Crystal record: K2PdCd2Cl8 (C2/m)

This crystal was derived from Tl2PdHg2Cl8 (C2/m) by replacing Tl by K, then replacing Hg by Cd.

How was it computed?
We optimised the atoms and lattice with plane-wave PBEsol, keeping the symmetry. We then ran the hybrid HSE06 on the result. For comparison we relaxed it with the machine-learned potential PET-OMat-S and r2SCAN.

Computing times, on virtual CPUs of a shared AMD EPYC server
Method | k-points | One run
PBEsol | 5×5×3 | 63 s on 1 CPU
r2SCAN | 5×5×3 | 56 s on 1 CPU
r2SCANh | 3×3×2 | 56 s on 2 CPUs
HSE06 | 3×3×2 | 48 s on 2 CPUs
PET-OMat-S | n/a | 1.3 s on 1 CPU
One run is the wall time to compute the 13-atom cell from scratch, at fixed geometry with those k-points, plus any analysis of its bands, orbitals and charges, which differs between methods. Semilocal runs correct the energies, forces and stresses of HSE06 for a coarse k-mesh, and a single run's time leaves them out.

A machine-learned potential finds that this structure, once disturbed, distorts and gains at least 32 meV per atom. The HSE06 k-mesh is coarse, which can put its gap about 0.1 eV off.

Where are the atoms?
Monoclinic, C2/m (No. 12), with a = 11.514 Å, b = 6.524 Å, c = 9.037 Å, β = 106.4°
Cl 4i (0.0944, 0, 0.685), 4i (0.3496, 0, 0.502), 8j (0.1242, 0.241, 0.148)
Pd 2a (0, 0, 0)
Cd 4i (0.1302, 0, 0.409)
K 4i (0.3915, 0, 0.179)

Cd has 5 Cl at 2.43 to 2.81 Å; Pd has 4 Cl at 2.29 Å.

What is known of its stability?
At 0 K, PBEsol finds it unstable, with imaginary vibration at the zone centre (down to 67i cm⁻¹).

What does the calculation predict?
Property | PBEsol | HSE06 | PET-OMat-S | r2SCAN
Band gap (eV) | 1.81 | 3.41 | n/a | 1.99
Formation energy (eV/atom) | −1.263 | n/a | −1.382 | −1.472
Volume per atom (Å³) | 25.04 | n/a | 27.73 | 25.71
Harmonic-mean hole mass (m_e) | n/a | 1.97 | n/a | n/a
Highest TO phonon at Γ (cm⁻¹) | 348 | n/a | 324 | 338

In PBEsol the gap is nearly direct; the valence edge is mainly Pd d and Cl p; the conduction edge is mainly Cl p and Pd d.